Relaxed structures: Ta2NbC3

Shear strain was applied to Ta2NbC3 between [100] and [010]. The strain is the decrease of the right angle between them, in hundredths of a radian. Indices refer to the conventional cell of the ordered crystal (Immm). On the cubic axes of the simpler crystal in which Nb and Ta aren't told apart, [010] is of the type <100> and [100] is of the type <110>. Only the atoms relaxed in the strained cells.

Ta2NbC3 (Immm), +1.8% shear strain between [100] and [010], relaxed in PBE (VASP):
{"group": "C2/m", "cell": {"a": 5.441, "b": 9.506, "c": 3.168, "beta": 124.57}, "sites": [["C", "2d", 0, 0.5, 0.5], ["C", "4h", 0, 0.1689, 0.5], ["Nb", "2a", 0, 0, 0], ["Ta", "4g", 0, 0.3347, 0]]}

Ta2NbC3 (Immm), +3.6% shear strain between [100] and [010], relaxed in PBE (VASP):
{"group": "C2/m", "cell": {"a": 5.394, "b": 9.506, "c": 3.168, "beta": 123.88}, "sites": [["C", "2d", 0, 0.5, 0.5], ["C", "4h", 0, 0.1689, 0.5], ["Nb", "2a", 0, 0, 0], ["Ta", "4g", 0, 0.3347, 0]]}

Ta2NbC3 (Immm), +5.4% shear strain between [100] and [010], relaxed in PBE (VASP):
{"group": "C2/m", "cell": {"a": 5.348, "b": 9.506, "c": 3.169, "beta": 123.18}, "sites": [["C", "2d", 0, 0.5, 0.5], ["C", "4h", 0, 0.1689, 0.5], ["Nb", "2a", 0, 0, 0], ["Ta", "4g", 0, 0.3347, 0]]}
